Monoclinic Nb17O47 from first principles

This crystal was built from W17O47 (P2/m) by replacing W by Nb.

Method
Our DFT code relaxed the cell in PBEsol, with our DFT code's soft PAW datasets, plane waves to 420 eV, Gaussian smearing of 0.1 eV. A copy was also relaxed with the machine-learned potential MACE-MPA-0.

Computing times, on virtual CPUs of a shared AMD EPYC server
Method | k-points | One run
PBEsol (our DFT code) | 3×9×2 | 84 s on 4 CPUs
r2SCAN (VASP) | 3×9×2 | not given
MS-B86bl (VASP) | 3×9×2 | not given
MACE-MPA-0 | n/a | 1 s on 1 CPU
One run is the wall time to compute the 64-atom cell from scratch, at fixed geometry with those k-points, plus any analysis of its bands, orbitals and charges, which differs between methods.

The density of states is a broadened average over interpolated bands, and can be 20% or more from the value at the Fermi level itself.

Structure
The crystal is monoclinic (P2/m). Its primitive cell in POSCAR format:
Nb17O47
1.0
12.5727 0 -0.0466
0 3.8943 0
-4.1012 0 18.8352
O Nb
47 17
Direct
0.0224 0.5 0.3591
0.9776 0.5 0.6409
0.2029 0.5 0.2214
0.7971 0.5 0.7786
0.5117 0.5 0.3048
0.4883 0.5 0.6952
0.2773 0.5 0.0301
0.7227 0.5 0.9699
0.5852 0.5 0.1317
0.4148 0.5 0.8683
0.7894 0.5 0.4555
0.2106 0.5 0.5445
0.7614 0.5 0.2833
0.2386 0.5 0.7167
0.8886 0.5 0.1524
0.1114 0.5 0.8476
0.5 0.5 0.5
0.1069 0 0.4548
0.8931 0 0.5452
0.3423 0 0.5007
0.6577 0 0.4993
0.4693 0 0.3967
0.5307 0 0.6033
0.3575 0 0.2526
0.6425 0 0.7474
0.1417 0 0.3052
0.8583 0 0.6948
0.5952 0 0.2329
0.4048 0 0.7671
0.6719 0 0.3612
0.3281 0 0.6388
0.8743 0 0.3817
0.1257 0 0.6183
0.9166 0 0.2626
0.0834 0 0.7374
0.7463 0 0.1747
0.2537 0 0.8253
0.4265 0 0.0961
0.5735 0 0.9039
0.6267 0 0.0391
0.3733 0 0.9609
0.0454 0 0.1652
0.9546 0 0.8348
0.2194 0 0.1175
0.7806 0 0.8825
0.156 0 0.952
0.844 0 0.048
0.029 0 0.3565
0.971 0 0.6435
0.1991 0 0.2169
0.8009 0 0.7831
0.5025 0 0.3064
0.4975 0 0.6936
0.2783 0 0.0358
0.7217 0 0.9642
0.5802 0 0.1237
0.4198 0 0.8763
0.7804 0 0.4587
0.2196 0 0.5413
0.7618 0 0.2838
0.2382 0 0.7162
0.8933 0 0.1487
0.1067 0 0.8513
0.5 0 0.5

Stability
At 0 K, MACE-MPA-0 finds it unstable, with imaginary vibration at the zone centre (down to 189i cm⁻¹).

Properties
Property | Method and value
Formation energy (eV/atom) | PBEsol gives −2.369
Volume per atom (Å³) | PBEsol gives 14.40, MACE-MPA-0 gives 15.20
Density of states within 0.4 eV of E_F (states/eV per atom) | PBEsol gives 0.55

It has no band gap in PBEsol, and the states at the Fermi level are mainly O p.